Computed properties of Ba2NiCdC6 (Fm-3m)

This crystal was modelled from Ba2OsCdC6 (Fm-3m; itself made from Ba2LiOsO6 by substitution) by replacing Os by Ni.

GPAW relaxed the cell in PBEsol, with GPAW's PBE PAW data sets, plane waves to 600 eV, Gaussian smearing of 0.1 eV. That geometry also served for PBE (VASP). A copy was also relaxed with the machine-learned potential MACE-MPA-0.

Computing times, on virtual CPUs of a shared server
Method | k-points | One run
PBEsol (GPAW) | 6×6×6 | 2.2 min on 4 CPUs
PBE (VASP) | 6×6×6 | not given
MACE-MPA-0 | n/a | under 1 s on 1 CPU
One run is the wall time to compute the 10-atom cell from scratch, at fixed geometry with those k-points, plus any analysis of its bands, orbitals and charges, which differs between methods.

A machine-learned potential finds that this structure, once disturbed, distorts and gains at least 1407 meV per atom. The density of states is a broadened average over interpolated bands, and can be 20% or more from the value at the Fermi level itself. The formation energy's elemental references include diamond-cubic C. The spins were started parallel, and another order may lie lower.

data_Ba2NiCdC6
_symmetry_space_group_name_H-M 'Fm-3m'
_symmetry_Int_Tables_number 225
_cell_length_a 8.473
_cell_length_b 8.473
_cell_length_c 8.473
_cell_angle_alpha 90
_cell_angle_beta 90
_cell_angle_gamma 90
loop_
_atom_site_label
_atom_site_fract_x
_atom_site_fract_y
_atom_site_fract_z
C1 0 0 0.22
Cd1 0 0 0.5
Ba1 0.25 0.25 0.25
Ni1 0 0 0

At 0 K, MACE-MPA-0 finds it unstable, with imaginary vibration at the zone centre (down to 225i cm⁻¹). In PBEsol it is unstable against its elements.

Property | PBEsol | MACE-MPA-0 | PBE
Formation energy (eV/atom) | 1.967 | 1.857 | n/a
Spin moment per atom (μB) | 0.27 | n/a | 0.00
Volume per atom (Å³) | 15.21 | 16.40 | n/a
Density of states at E_F (states/eV per atom) | 0.88 | n/a | 1.18

It has no band gap in PBEsol, and the states at the Fermi level are mainly C p and Ni d. In Quantum ESPRESSO, PBEsol converged to another spin state.